Relaxed structures: ZrAuAl

Biaxial strain was applied to ZrAuAl in the (001) plane. Positive strain is tensile. The atoms and the rest of the lattice relaxed, so that the only stress is the imposed one.

ZrAuAl (F-43m), relaxed in WC (GPAW):
{"group": "F-43m", "cell": {"a": 6.26}, "sites": [["Al", "4b", 0, 0, 0.5], ["Au", "4d", 0.25, 0.25, 0.75], ["Zr", "4a", 0, 0, 0]]}

ZrAuAl (F-43m), -1% biaxial strain in the (001) plane, relaxed in r2SCAN (VASP):
{"group": "I-4m2", "cell": {"a": 4.403, "c": 6.353}, "sites": [["Al", "2b", 0, 0, 0.5], ["Au", "2d", 0, 0.5, 0.75], ["Zr", "2a", 0, 0, 0]]}

ZrAuAl (F-43m), -1% biaxial strain in the (001) plane, relaxed in PBEsol (Quantum ESPRESSO):
{"group": "I-4m2", "cell": {"a": 4.374, "c": 6.313}, "sites": [["Al", "2b", 0, 0, 0.5], ["Au", "2d", 0, 0.5, 0.75], ["Zr", "2a", 0, 0, 0]]}

ZrAuAl (F-43m), -1% biaxial strain in the (001) plane, relaxed in WC (GPAW):
{"group": "I-4m2", "cell": {"a": 4.383, "c": 6.326}, "sites": [["Al", "2b", 0, 0, 0.5], ["Au", "2d", 0, 0.5, 0.75], ["Zr", "2a", 0, 0, 0]]}

ZrAuAl (F-43m), +1% biaxial strain in the (001) plane, relaxed in r2SCAN (VASP):
{"group": "I-4m2", "cell": {"a": 4.492, "c": 6.23}, "sites": [["Al", "2b", 0, 0, 0.5], ["Au", "2c", 0, 0.5, 0.25], ["Zr", "2a", 0, 0, 0]]}

ZrAuAl (F-43m), +1% biaxial strain in the (001) plane, relaxed in PBEsol (Quantum ESPRESSO):
{"group": "I-4m2", "cell": {"a": 4.462, "c": 6.187}, "sites": [["Al", "2b", 0, 0, 0.5], ["Au", "2d", 0, 0.5, 0.75], ["Zr", "2a", 0, 0, 0]]}

ZrAuAl (F-43m), +1% biaxial strain in the (001) plane, relaxed in WC (GPAW):
{"group": "I-4m2", "cell": {"a": 4.471, "c": 6.199}, "sites": [["Al", "2b", 0, 0, 0.5], ["Au", "2c", 0, 0.5, 0.25], ["Zr", "2a", 0, 0, 0]]}

ZrAuAl (F-43m), +2% biaxial strain in the (001) plane, relaxed in r2SCAN (VASP):
{"group": "I-4m2", "cell": {"a": 4.537, "c": 6.173}, "sites": [["Al", "2b", 0, 0, 0.5], ["Au", "2d", 0, 0.5, 0.75], ["Zr", "2a", 0, 0, 0]]}

ZrAuAl (F-43m), +2% biaxial strain in the (001) plane, relaxed in PBEsol (Quantum ESPRESSO):
{"group": "I-4m2", "cell": {"a": 4.507, "c": 6.129}, "sites": [["Al", "2b", 0, 0, 0.5], ["Au", "2c", 0, 0.5, 0.25], ["Zr", "2a", 0, 0, 0]]}

ZrAuAl (F-43m), +2% biaxial strain in the (001) plane, relaxed in WC (GPAW):
{"group": "I-4m2", "cell": {"a": 4.515, "c": 6.141}, "sites": [["Al", "2b", 0, 0, 0.5], ["Au", "2d", 0, 0.5, 0.75], ["Zr", "2a", 0, 0, 0]]}

ZrAuAl (F-43m), +2% biaxial strain in the (001) plane, other dimensions held, relaxed in r2SCAN (VASP):
{"group": "I-4m2", "cell": {"a": 4.537, "c": 6.29}, "sites": [["Al", "2b", 0, 0, 0.5], ["Au", "2d", 0, 0.5, 0.75], ["Zr", "2a", 0, 0, 0]]}

ZrAuAl (F-43m), +2% biaxial strain in the (001) plane, other dimensions held, relaxed in PBEsol (Quantum ESPRESSO):
{"group": "I-4m2", "cell": {"a": 4.507, "c": 6.248}, "sites": [["Al", "2b", 0, 0, 0.5], ["Au", "2c", 0, 0.5, 0.25], ["Zr", "2a", 0, 0, 0]]}

ZrAuAl (F-43m), +2% biaxial strain in the (001) plane, other dimensions held, relaxed in WC (GPAW):
{"group": "I-4m2", "cell": {"a": 4.515, "c": 6.26}, "sites": [["Al", "2b", 0, 0, 0.5], ["Au", "2d", 0, 0.5, 0.75], ["Zr", "2a", 0, 0, 0]]}
